Computed properties of TiZr2Se3Te2S (Cm)

TiZr2Se3Te2S was modelled from HfZr2Se3Te3 (Cm; itself made from ZrSe2 by substitution) by replacing 33.3% of the Te by S in an ordered pattern, then replacing Hf by Ti.

r2SCAN+D3(BJ): meta-GGA DFT (VASP), gave the structure
HSE06+D3(BJ): hybrid DFT (VASP), at the r2SCAN+D3(BJ) geometry
rev-vdW-DF2: plane-wave DFT (VASP), relaxed for itself

Computing times, on virtual CPUs of a shared Intel Xeon server
Method | k-points | One run
r2SCAN+D3(BJ) (VASP) | 8×8×4 | not given
r2SCAN+D3(BJ) (GPAW) | 8×8×4 | 7.8 min on 8 CPUs
rev-vdW-DF2 (VASP) | 8×8×4 | not given
OFR2 (VASP) | 8×8×4 | not given
HSE06+D3(BJ) (VASP) | 8×8×4 | not given
One run is the wall time to compute the 9-atom cell from scratch, at fixed geometry with those k-points, plus any analysis of its bands, orbitals and charges, which differs between methods. HSE06+D3(BJ) (VASP) takes its exact exchange from every second k-point along each axis.

The formation energy's elemental references include the S8 molecule. HSE06+D3(BJ) tends to make a metal's bands too wide and its moments too large, so a GGA is often nearer to measurement. The density of states is a broadened average over interpolated bands, and can be 20% or more from the value at the Fermi level itself.

data_TiZr2Se3Te2S
_symmetry_space_group_name_H-M 'Cm'
_symmetry_Int_Tables_number 8
_cell_length_a 14.184
_cell_length_b 3.746
_cell_length_c 9.389
_cell_angle_alpha 90
_cell_angle_beta 108.63
_cell_angle_gamma 90
loop_
_atom_site_label
_atom_site_fract_x
_atom_site_fract_y
_atom_site_fract_z
Se1 0.1935 0 0.1618
Se2 0.1377 0 0.5099
Se3 0.5307 0 0.8108
Zr1 0.0036 0 0.9936
Zr2 0.3271 0 0.6754
S1 0.8127 0 0.8476
Te1 0.4602 0 0.1992
Te2 0.8694 0 0.4669
Ti1 0.6652 0 0.3348

Formation energy (eV/atom): r2SCAN+D3(BJ) gives −1.336, rev-vdW-DF2 gives −1.172
Volume per atom (Å³): r2SCAN+D3(BJ) gives 26.26, rev-vdW-DF2 gives 25.69
Density of states at E_F (states/eV per atom): r2SCAN+D3(BJ) gives 0.20, HSE06+D3(BJ) gives 0.10, rev-vdW-DF2 gives 0.29

It has no band gap in r2SCAN+D3(BJ), and the states at the Fermi level are mainly Ti d and Zr d. It has none in HSE06+D3(BJ) either.